Relaxed structures: In3Ga2P2Sb3

One point defect at a time was put into In3Ga2P2Sb3: P vacancy; Ga vacancy; P-on-Sb antisite (site 1 of 2). The perfect cell has 30 atoms. Its lattice was held, and the atoms relaxed.

A neutral P vacancy in In3Ga2P2Sb3 (C2), 30-atom cell, relaxed in r2SCAN:
29
Lattice="-6.7914 0 -6.7959 6.8571 0 -6.8617 -6.8243 -9.197 0.0329" pbc="T T T"
Ga -7.536 -8.826 -11.58
Sb -5.506 -3.909 -10.87
Sb 1.389 -0.985 -10.805
In -3.331 -2.232 -10.206
In -3.729 -7.947 -9.993
Sb -8.129 -7.095 -9.628
Sb -1.337 -4.14 -9.51
Ga -5.825 -5.869 -9.078
Ga 0.782 -2.621 -8.78
P -4.097 -0.844 -8.168
In -8.949 -8.559 -7.338
In -2.327 -5.833 -7.305
Sb -6.7 -4.324 -6.932
Sb 0.081 -7.281 -6.798
Sb 0.187 -0.937 -6.804
In -4.309 -8.32 -6.284
In 2.2 -5.445 -6.258
In -4.649 -2.476 -6.226
P -2.628 -3.895 -5.502
P 4.233 -0.916 -5.499
P -9.53 -6.955 -5.363
Ga -7.609 -5.659 -4.789
Ga -0.834 -2.447 -4.812
Sb -5.466 -7.048 -4.002
In -3.399 -5.197 -3.415
Sb -1.477 -0.734 -2.814
Ga -6.03 -8.763 -2.01
P -4.123 -3.872 -1.347
In -2.063 -2.462 -0.659

A neutral P vacancy in In3Ga2P2Sb3 (C2), 30-atom cell, relaxed in PBEsol:
29
Lattice="-6.7588 0 -6.7619 6.8247 0 -6.8278 -6.7918 -9.1536 0.033" pbc="T T T"
Ga -7.5 -8.783 -11.52
Sb -5.485 -3.896 -10.793
Sb 1.392 -0.98 -10.747
In -3.318 -2.213 -10.164
In -3.713 -7.903 -9.916
Sb -8.08 -7.052 -9.571
Sb -1.34 -4.124 -9.46
Ga -5.742 -5.882 -9.012
Ga 0.772 -2.611 -8.73
P -4.073 -0.842 -8.125
In -8.908 -8.518 -7.294
In -2.356 -5.823 -7.289
Sb -6.666 -4.313 -6.911
Sb 0.07 -7.233 -6.769
Sb 0.199 -0.92 -6.762
In -4.277 -8.254 -6.29
In 2.188 -5.416 -6.218
In -4.63 -2.469 -6.197
P -2.616 -3.886 -5.491
P 4.204 -0.905 -5.483
P -9.493 -6.931 -5.322
Ga -7.574 -5.631 -4.767
Ga -0.836 -2.438 -4.79
Sb -5.43 -7.017 -3.992
In -3.377 -5.166 -3.4
Sb -1.484 -0.72 -2.806
Ga -5.999 -8.723 -2.002
P -4.1 -3.855 -1.336
In -2.05 -2.449 -0.658

A neutral Ga vacancy in In3Ga2P2Sb3 (C2), 30-atom cell, relaxed in r2SCAN:
29
Lattice="-6.7914 0 -6.7959 6.8571 0 -6.8617 -6.8243 -9.197 0.0329" pbc="T T T"
In -4.512 -5.473 -13.106
Ga -7.589 -8.754 -11.6
Sb -5.432 -4.004 -10.849
Sb 1.157 -1.085 -10.616
In -3.449 -8.419 -10.232
In -3.321 -2.212 -10.199
Sb -8.122 -7.046 -9.598
Sb -1.005 -3.721 -9.556
Ga -5.975 -5.673 -8.84
P -4.066 -6.937 -8.201
P 2.568 -3.79 -8.2
P -4.12 -0.823 -8.126
In -2.064 -5.418 -7.459
In -8.903 -8.589 -7.356
Sb 0.08 -1.248 -7.128
Sb 0.063 -7.214 -6.816
Sb -6.79 -4.187 -6.773
In -4.68 -8.601 -6.288
In -4.679 -2.406 -6.121
P 4.138 -0.832 -5.518
P -9.468 -6.985 -5.367
P -2.657 -3.883 -5.438
Ga -0.736 -2.587 -4.907
Ga -7.607 -5.624 -4.68
Sb -5.479 -7.065 -4.014
In -3.425 -5.183 -3.302
Sb -1.293 -0.951 -2.835
Ga -6.017 -8.727 -1.998
In -2.205 -2.514 -0.615

A neutral Ga vacancy in In3Ga2P2Sb3 (C2), 30-atom cell, relaxed in PBEsol:
29
Lattice="-6.7588 0 -6.7619 6.8247 0 -6.8278 -6.7918 -9.1536 0.033" pbc="T T T"
Ga -7.534 -8.732 -11.523
Sb -5.397 -3.979 -10.798
Sb 1.147 -1.125 -10.484
In -3.448 -8.382 -10.197
In -3.285 -2.211 -10.132
Sb -8.095 -7.007 -9.546
Sb -0.949 -3.682 -9.477
Ga -5.947 -5.646 -8.794
P -4.042 -6.91 -8.164
P 2.491 -3.717 -8.183
P -4.091 -0.823 -8.07
In -2.056 -5.395 -7.429
In -8.834 -8.565 -7.31
Sb 0.121 -1.289 -7.177
Sb 0.063 -7.18 -6.769
Sb -6.776 -4.161 -6.731
In -4.66 -8.57 -6.267
In 2.267 -5.43 -6.3
In -4.666 -2.39 -6.074
P 4.119 -0.834 -5.484
P -9.432 -6.951 -5.353
P -2.648 -3.865 -5.417
Ga -0.725 -2.567 -4.909
Ga -7.586 -5.591 -4.634
Sb -5.451 -7.031 -4.002
In -3.423 -5.141 -3.282
Sb -1.285 -0.94 -2.838
Ga -5.98 -8.682 -1.984
In -2.214 -2.495 -0.623

A neutral P-on-Sb antisite (site 1 of 2) in In3Ga2P2Sb3 (C2), 30-atom cell, relaxed in r2SCAN:
30
Lattice="-6.7914 0 -6.7959 6.8571 0 -6.8617 -6.8243 -9.197 0.0329" pbc="T T T"
Ga -7.4 -8.836 -11.527
P 1.363 -0.927 -10.868
Sb -5.458 -3.994 -10.826
In -3.507 -8.435 -10.277
In -3.372 -2.196 -10.186
Sb -8.059 -7.088 -9.594
Sb -1.235 -3.969 -9.632
Ga 0.883 -2.46 -9.021
Ga -5.971 -5.66 -8.799
P -4.097 -6.992 -8.197
P -4.142 -0.832 -8.113
In -8.951 -8.565 -7.373
In -2.117 -5.5 -7.421
Sb 0.073 -1.091 -6.875
Sb 0.035 -7.26 -6.79
Sb -6.799 -4.17 -6.756
In 2.165 -5.459 -6.291
In -4.581 -8.566 -6.185
In -4.717 -2.352 -6.063
P -2.688 -3.864 -5.467
P -9.545 -6.98 -5.418
P 4.243 -0.84 -5.442
Ga -7.646 -5.696 -4.751
Ga -0.77 -2.603 -4.84
Sb -5.487 -7.051 -3.993
In -3.365 -5.262 -3.412
Sb -1.332 -0.924 -2.838
Ga -6.037 -8.717 -1.995
P -4.145 -3.837 -1.403
In -2.145 -2.428 -0.59

A neutral P-on-Sb antisite (site 1 of 2) in In3Ga2P2Sb3 (C2), 30-atom cell, relaxed in PBEsol:
30
Lattice="-6.7588 0 -6.7619 6.8247 0 -6.8278 -6.7918 -9.1536 0.033" pbc="T T T"
Ga -7.364 -8.799 -11.467
Sb -5.429 -3.977 -10.77
P 1.363 -0.922 -10.815
In -3.493 -8.394 -10.227
In -3.356 -2.183 -10.134
Sb -1.229 -3.948 -9.584
Sb -8.024 -7.055 -9.547
Ga 0.885 -2.447 -8.98
Ga -5.941 -5.636 -8.752
P -4.072 -6.963 -8.155
P -4.119 -0.832 -8.07
In -2.108 -5.474 -7.384
In -8.909 -8.526 -7.334
Sb 0.033 -7.224 -6.753
Sb 0.076 -1.084 -6.84
Sb -6.767 -4.15 -6.719
In 2.154 -5.43 -6.263
In -4.556 -8.524 -6.154
In -4.695 -2.34 -6.033
P -9.508 -6.95 -5.393
P -2.68 -3.848 -5.444
P 4.22 -0.837 -5.416
Ga -0.767 -2.594 -4.817
Ga -7.616 -5.673 -4.725
Sb -5.459 -7.014 -3.971
In -3.348 -5.232 -3.395
Sb -1.328 -0.919 -2.827
Ga -6.006 -8.677 -1.985
P -4.122 -3.818 -1.394
In -2.134 -2.415 -0.585
